Relaxed structures: SnGeO2

In SnGeO2, every Sn atom was replaced by Mg or Pb. Each began in the structure of SnGeO2, and the atoms and the lattice relaxed within its symmetry.

MgGeO2 (C2/m), unstable to distortion according to a learned potential, relaxed in rev-vdW-DF2 (VASP):
{"group": "C2/m", "cell": {"a": 4.325, "b": 4.233, "c": 10.665, "beta": 91.89}, "sites": [["Ge", "4i", 0.1833, 0, 0.3774], ["Mg", "4i", 0.2417, 0.5, 0.9034], ["O", "4i", 0.2424, 0, 0.8993], ["O", "4i", 0.2477, 0, 0.5649]]}

PbGeO2 (Cm), held on the lattice of SnGeO2, relaxed in rev-vdW-DF2 (VASP):
{"group": "Cm", "cell": {"a": 4.95, "b": 4.592, "c": 11.665, "beta": 91.51}, "sites": [["Ge", "2a", 0.0673, 0, 0.0105], ["Ge", "2a", 0.427, 0, 0.2186], ["O", "2a", 0.0025, 0, 0.6839], ["O", "2a", 0.004, 0.5, 0.5455], ["O", "2a", 0.0349, 0, 0.1759], ["O", "2a", 0.4594, 0, 0.0531], ["Pb", "2a", 0.0314, 0.5, 0.7407], ["Pb", "2a", 0.4735, 0.5, 0.4887]]}
